Relaxed structures: MgPbP2

A uniaxial stress strained MgPbP2 along [001]. Positive strain is tensile. The atoms and the rest of the lattice relaxed, so that the only stress is the imposed one.

MgPbP2 (I-42d), relaxed in GAM (VASP):
{"group": "I-42d", "cell": {"a": 5.997, "c": 11.956}, "sites": [["Mg", "4a", 0, 0, 0], ["P", "8d", 0.2401, 0.75, 0.125], ["Pb", "4b", 0, 0, 0.5]]}

MgPbP2 (I-42d), +0.8% uniaxial strain along [001], relaxed in HSE06 (VASP):
{"group": "I-42d", "cell": {"a": 5.935, "c": 11.93}, "sites": [["Mg", "4a", 0, 0, 0], ["P", "8d", 0.242, 0.75, 0.125], ["Pb", "4b", 0, 0, 0.5]]}

MgPbP2 (I-42d), +0.8% uniaxial strain along [001], relaxed in PBEsol (VASP):
{"group": "I-42d", "cell": {"a": 5.93, "c": 11.949}, "sites": [["Mg", "4a", 0, 0, 0], ["P", "8d", 0.2397, 0.75, 0.125], ["Pb", "4b", 0, 0, 0.5]]}

MgPbP2 (I-42d), +0.8% uniaxial strain along [001], relaxed in r2SCAN (VASP):
{"group": "I-42d", "cell": {"a": 5.944, "c": 11.985}, "sites": [["Mg", "4a", 0, 0, 0], ["P", "8d", 0.2394, 0.75, 0.125], ["Pb", "4b", 0, 0, 0.5]]}

MgPbP2 (I-42d), +0.8% uniaxial strain along [001], relaxed in GAM (VASP):
{"group": "I-42d", "cell": {"a": 5.981, "c": 12.051}, "sites": [["Mg", "4a", 0, 0, 0], ["P", "8d", 0.2398, 0.75, 0.125], ["Pb", "4b", 0, 0, 0.5]]}

MgPbP2 (I-42d), +1.6% uniaxial strain along [001], relaxed in HSE06 (VASP):
{"group": "I-42d", "cell": {"a": 5.917, "c": 12.024}, "sites": [["Mg", "4a", 0, 0, 0], ["P", "8d", 0.2417, 0.75, 0.125], ["Pb", "4b", 0, 0, 0.5]]}

MgPbP2 (I-42d), +1.6% uniaxial strain along [001], relaxed in PBEsol (VASP):
{"group": "I-42d", "cell": {"a": 5.912, "c": 12.044}, "sites": [["Mg", "4a", 0, 0, 0], ["P", "8d", 0.2394, 0.75, 0.125], ["Pb", "4b", 0, 0, 0.5]]}

MgPbP2 (I-42d), +1.6% uniaxial strain along [001], relaxed in r2SCAN (VASP):
{"group": "I-42d", "cell": {"a": 5.927, "c": 12.08}, "sites": [["Mg", "4a", 0, 0, 0], ["P", "8d", 0.239, 0.75, 0.125], ["Pb", "4b", 0, 0, 0.5]]}

MgPbP2 (I-42d), +1.6% uniaxial strain along [001], relaxed in GAM (VASP):
{"group": "I-42d", "cell": {"a": 5.965, "c": 12.147}, "sites": [["Mg", "4a", 0, 0, 0], ["P", "8d", 0.2395, 0.75, 0.125], ["Pb", "4b", 0, 0, 0.5]]}

MgPbP2 (I-42d), +2.4% uniaxial strain along [001], relaxed in HSE06 (VASP):
{"group": "I-42d", "cell": {"a": 5.901, "c": 12.119}, "sites": [["Mg", "4a", 0, 0, 0], ["P", "8d", 0.2415, 0.75, 0.125], ["Pb", "4b", 0, 0, 0.5]]}

MgPbP2 (I-42d), +2.4% uniaxial strain along [001], relaxed in PBEsol (VASP):
{"group": "I-42d", "cell": {"a": 5.894, "c": 12.139}, "sites": [["Mg", "4a", 0, 0, 0], ["P", "8d", 0.239, 0.75, 0.125], ["Pb", "4b", 0, 0, 0.5]]}

MgPbP2 (I-42d), +2.4% uniaxial strain along [001], relaxed in r2SCAN (VASP):
{"group": "I-42d", "cell": {"a": 5.91, "c": 12.175}, "sites": [["Mg", "4a", 0, 0, 0], ["P", "8d", 0.2387, 0.75, 0.125], ["Pb", "4b", 0, 0, 0.5]]}

MgPbP2 (I-42d), +2.4% uniaxial strain along [001], relaxed in GAM (VASP):
{"group": "I-42d", "cell": {"a": 5.949, "c": 12.242}, "sites": [["Mg", "4a", 0, 0, 0], ["P", "8d", 0.2392, 0.75, 0.125], ["Pb", "4b", 0, 0, 0.5]]}

MgPbP2 (I-42d), +2.4% uniaxial strain along [001], other dimensions held, relaxed in HSE06 (VASP):
{"group": "I-42d", "cell": {"a": 5.952, "c": 12.119}, "sites": [["Mg", "4a", 0, 0, 0], ["P", "8d", 0.2424, 0.75, 0.125], ["Pb", "4b", 0, 0, 0.5]]}

MgPbP2 (I-42d), +2.4% uniaxial strain along [001], other dimensions held, relaxed in PBEsol (VASP):
{"group": "I-42d", "cell": {"a": 5.948, "c": 12.139}, "sites": [["Mg", "4a", 0, 0, 0], ["P", "8d", 0.24, 0.75, 0.125], ["Pb", "4b", 0, 0, 0.5]]}

MgPbP2 (I-42d), +2.4% uniaxial strain along [001], other dimensions held, relaxed in r2SCAN (VASP):
{"group": "I-42d", "cell": {"a": 5.962, "c": 12.175}, "sites": [["Mg", "4a", 0, 0, 0], ["P", "8d", 0.2396, 0.75, 0.125], ["Pb", "4b", 0, 0, 0.5]]}

MgPbP2 (I-42d), +2.4% uniaxial strain along [001], other dimensions held, relaxed in GAM (VASP):
{"group": "I-42d", "cell": {"a": 5.997, "c": 12.242}, "sites": [["Mg", "4a", 0, 0, 0], ["P", "8d", 0.2398, 0.75, 0.125], ["Pb", "4b", 0, 0, 0.5]]}
